Computed properties of Pd4GeSi3 (R3)

This crystal was modelled from Co4GeSi3 (R3; itself made from CoSi by substitution) by replacing Co by Pd.

How was it computed?
The geometry is from PBEsol (VASP, 500 eV cutoff) under symmetry constraints. Values from the machine-learned potential MACE-MPA-0 follow a separate relaxation.

Computing times, on virtual CPUs of a shared server
Method | k-points | One run
PBEsol (VASP) | 8×8×8 | 3.4 min on 1 CPU
MACE-MPA-0 | n/a | under 1 s on 1 CPU
One run is the wall time to compute the 8-atom cell from scratch, at fixed geometry with those k-points, plus any analysis of its bands, orbitals and charges, which differs between methods.

The density of states is a broadened average over interpolated bands, and can be 20% or more from the value at the Fermi level itself.

Where are the atoms?
The crystal is trigonal (R3). Its primitive cell in JSON:
{"lattice_angstrom": [[3.3974, -1.9615, -2.8768], [-3.3974, -1.9615, -2.8768], [0.0, 3.9229, -2.8768]], "species": ["Si", "Si", "Si", "Pd", "Pd", "Pd", "Pd", "Ge"], "fractional": [[0.8426, 0.158, 0.6582], [0.6582, 0.8426, 0.158], [0.158, 0.6582, 0.8426], [0.142, 0.8446, 0.341], [0.341, 0.142, 0.8446], [0.6667, 0.6667, 0.6667], [0.8446, 0.341, 0.142], [0.347, 0.347, 0.347]]}

What is known of its stability?
At 0 K, MACE-MPA-0 finds no imaginary vibration in a supercell of 64 atoms.

What does the calculation predict?
Property | PBEsol | MACE-MPA-0
Formation energy (eV/atom) | −0.440 | −0.380
Volume per atom (Å³) | 14.38 | 14.57
Bulk modulus (GPa) | n/a | 117
Density of states at E_F (states/eV per atom) | 0.29 | n/a

It has no band gap in PBEsol.